Relaxed structures: Ge5Si

Films of Ge5Si with (100) faces were cut to different thicknesses. Hydrogen caps every broken bond. Indices refer to the conventional cell of the ordered crystal (Imm2). On the cubic axes of the simpler crystal in which Si and Ge aren't told apart, (100) is of the type {110}. The in-plane lattice was held at the bulk's, and all atoms relaxed.

The (100) surface of Ge5Si (Imm2), 4.0 Å film, hydrogen-capped, relaxed in PBEsol (GPAW):
24
Lattice="11.9651 0 0 0 5.6356 0 0 0 17.5714" pbc="T T F"
H 1.969 1.944 6.549
H 5.983 1.904 6.544
H 9.996 1.944 6.549
H 4.009 5.101 6.534
H 7.956 5.101 6.534
H 0 5.095 6.609
Ge 5.983 2.803 7.823
Ge 1.967 2.852 7.821
Ge 9.998 2.852 7.821
Si 0 4.208 7.829
Ge 3.992 4.205 7.814
Ge 7.973 4.205 7.814
Si 5.983 1.391 9.742
Ge 0 5.621 9.749
Ge 4.016 0.035 9.751
Ge 7.949 0.035 9.751
Ge 1.991 1.387 9.757
Ge 9.974 1.387 9.757
H 1.974 2.284 11.038
H 5.983 2.277 10.962
H 9.992 2.284 11.038
H 0 4.722 11.027
H 4.013 4.761 11.023
H 7.952 4.761 11.023

The (100) surface of Ge5Si (Imm2), 6.0 Å film, hydrogen-capped, relaxed in PBEsol (GPAW):
30
Lattice="11.9651 0 0 0 5.6356 0 0 0 19.5678" pbc="T T F"
H 1.967 1.947 6.54
H 9.999 1.947 6.54
H 4.021 5.1 6.537
H 7.945 5.1 6.537
H 5.983 1.889 6.571
H 0 5.11 6.615
Ge 5.983 2.797 7.846
Ge 1.964 2.852 7.817
Ge 10.001 2.852 7.817
Si 0 4.217 7.832
Ge 3.992 4.206 7.822
Ge 7.973 4.206 7.822
Ge 4.012 0.02 9.784
Ge 7.953 0.02 9.784
Ge 1.987 1.408 9.784
Si 5.983 1.397 9.784
Ge 9.978 1.408 9.784
Ge 0 5.6 9.784
Ge 5.983 2.797 11.722
Si 0 4.217 11.735
Ge 3.992 4.206 11.746
Ge 7.973 4.206 11.746
Ge 1.964 2.852 11.751
Ge 10.001 2.852 11.751
H 1.967 1.947 13.028
H 5.983 1.889 12.997
H 9.999 1.947 13.028
H 0 5.11 12.952
H 4.021 5.1 13.031
H 7.945 5.1 13.031

The (100) surface of Ge5Si (Imm2), 8.0 Å film, hydrogen-capped, relaxed in PBEsol (GPAW):
36
Lattice="11.9651 0 0 0 5.6356 0 0 0 21.5641" pbc="T T F"
H 1.958 1.952 6.539
H 10.007 1.952 6.539
H 4.021 5.093 6.53
H 7.944 5.093 6.53
H 5.983 1.881 6.579
H 0 5.12 6.633
Ge 5.983 2.796 7.85
Ge 1.962 2.853 7.819
Ge 10.003 2.853 7.819
Si 0 4.22 7.846
Ge 3.993 4.204 7.819
Ge 7.972 4.204 7.819
Ge 4.014 0.019 9.784
Ge 7.951 0.019 9.784
Ge 1.989 1.409 9.79
Si 5.983 1.402 9.794
Ge 9.976 1.409 9.79
Ge 0 5.598 9.805
Ge 1.968 2.837 11.78
Ge 5.983 2.781 11.76
Ge 9.997 2.837 11.78
Si 0 4.22 11.77
Ge 3.993 4.226 11.774
Ge 7.972 4.226 11.774
Ge 4.021 0.036 13.745
Ge 7.944 0.036 13.745
Ge 1.99 1.386 13.745
Si 5.983 1.402 13.718
Ge 9.975 1.386 13.745
Ge 0 5.613 13.714
H 5.983 2.302 14.931
H 1.961 2.276 15.034
H 10.004 2.276 15.034
H 0 4.698 14.985
H 4.024 4.77 15.025
H 7.941 4.77 15.025
